Relaxed structures: Sn3As4

Hydrostatic pressure was applied to Sn3As4. The atoms and the lattice relaxed at each pressure.

Sn3As4 (P-43m), relaxed in PBEsol (VASP):
{"group": "P-43m", "cell": {"a": 5.749}, "sites": [["As", "4e", 0.2907, 0.2907, 0.7093], ["Sn", "3d", 0, 0, 0.5]]}

Sn3As4 (P-43m), relaxed in PBEsol+D3 (GPAW):
{"group": "P-43m", "cell": {"a": 5.697}, "sites": [["As", "4e", 0.2924, 0.2924, 0.7076], ["Sn", "3d", 0, 0, 0.5]]}

Sn3As4 (P-43m), relaxed in MS2 (VASP):
{"group": "P-43m", "cell": {"a": 5.759}, "sites": [["As", "4e", 0.2877, 0.2877, 0.7123], ["Sn", "3d", 0, 0, 0.5]]}

Sn3As4 (P-43m), relaxed in LDA (CP2K):
{"group": "P-43m", "cell": {"a": 5.677}, "sites": [["As", "4e", 0.2908, 0.2908, 0.7092], ["Sn", "3d", 0, 0, 0.5]]}

Sn3As4 (P-43m), at 1 GPa, relaxed in r2SCAN (VASP):
{"group": "P-43m", "cell": {"a": 5.774}, "sites": [["As", "4e", 0.2857, 0.2857, 0.7143], ["Sn", "3d", 0, 0, 0.5]]}

Sn3As4 (P-43m), at 1 GPa, relaxed in PBEsol (VASP):
{"group": "P-43m", "cell": {"a": 5.705}, "sites": [["As", "4e", 0.2927, 0.2927, 0.7073], ["Sn", "3d", 0, 0, 0.5]]}

Sn3As4 (P-43m), at 1 GPa, relaxed in PBEsol+D3 (GPAW):
{"group": "P-43m", "cell": {"a": 5.657}, "sites": [["As", "4e", 0.2942, 0.2942, 0.7058], ["Sn", "3d", 0, 0, 0.5]]}

Sn3As4 (P-43m), at 1 GPa, relaxed in MS2 (VASP):
{"group": "P-43m", "cell": {"a": 5.71}, "sites": [["As", "4e", 0.2902, 0.2902, 0.7098], ["Sn", "3d", 0, 0, 0.5]]}

Sn3As4 (P-43m), at 1 GPa, relaxed in LDA (CP2K):
{"group": "P-43m", "cell": {"a": 5.638}, "sites": [["As", "4e", 0.2923, 0.2923, 0.7077], ["Sn", "3d", 0, 0, 0.5]]}

Sn3As4 (P-43m), at 2 GPa, relaxed in r2SCAN (VASP):
{"group": "P-43m", "cell": {"a": 5.735}, "sites": [["As", "4e", 0.2873, 0.2873, 0.7127], ["Sn", "3d", 0, 0, 0.5]]}

Sn3As4 (P-43m), at 2 GPa, relaxed in PBEsol (VASP):
{"group": "P-43m", "cell": {"a": 5.667}, "sites": [["As", "4e", 0.2944, 0.2944, 0.7056], ["Sn", "3d", 0, 0, 0.5]]}

Sn3As4 (P-43m), at 2 GPa, relaxed in PBEsol+D3 (GPAW):
{"group": "P-43m", "cell": {"a": 5.622}, "sites": [["As", "4e", 0.2958, 0.2958, 0.7043], ["Sn", "3d", 0, 0, 0.5]]}

Sn3As4 (P-43m), at 2 GPa, relaxed in MS2 (VASP):
{"group": "P-43m", "cell": {"a": 5.669}, "sites": [["As", "4e", 0.2923, 0.2923, 0.7077], ["Sn", "3d", 0, 0, 0.5]]}

Sn3As4 (P-43m), at 2 GPa, relaxed in LDA (CP2K):
{"group": "P-43m", "cell": {"a": 5.603}, "sites": [["As", "4e", 0.2937, 0.2937, 0.7063], ["Sn", "3d", 0, 0, 0.5]]}

Sn3As4 (P-43m), at 3 GPa, relaxed in r2SCAN (VASP):
{"group": "P-43m", "cell": {"a": 5.699}, "sites": [["As", "4e", 0.2887, 0.2887, 0.7113], ["Sn", "3d", 0, 0, 0.5]]}

Sn3As4 (P-43m), at 3 GPa, relaxed in PBEsol (VASP):
{"group": "P-43m", "cell": {"a": 5.631}, "sites": [["As", "4e", 0.296, 0.296, 0.704], ["Sn", "3d", 0, 0, 0.5]]}

Sn3As4 (P-43m), at 3 GPa, relaxed in PBEsol+D3 (GPAW):
{"group": "P-43m", "cell": {"a": 5.59}, "sites": [["As", "4e", 0.2972, 0.2972, 0.7028], ["Sn", "3d", 0, 0, 0.5]]}

Sn3As4 (P-43m), at 3 GPa, relaxed in MS2 (VASP):
{"group": "P-43m", "cell": {"a": 5.633}, "sites": [["As", "4e", 0.2941, 0.2941, 0.7059], ["Sn", "3d", 0, 0, 0.5]]}

Sn3As4 (P-43m), at 3 GPa, relaxed in LDA (CP2K):
{"group": "P-43m", "cell": {"a": 5.572}, "sites": [["As", "4e", 0.295, 0.295, 0.705], ["Sn", "3d", 0, 0, 0.5]]}
